Relaxed structures: KIn2Ga

In KIn2Ga, every In atom was replaced by Al or Hg. Each began in the structure of KIn2Ga, and the atoms and the lattice relaxed within its symmetry.

KGaHg2 (F-43m), held on the lattice of KIn2Ga, relaxed in PBEsol (GPAW):
{"group": "F-43m", "cell": {"a": 7.402}, "sites": [["Ga", "4c", 0.25, 0.25, 0.25], ["Hg", "4b", 0, 0, 0.5], ["Hg", "4d", 0.25, 0.25, 0.75], ["K", "4a", 0, 0, 0]]}
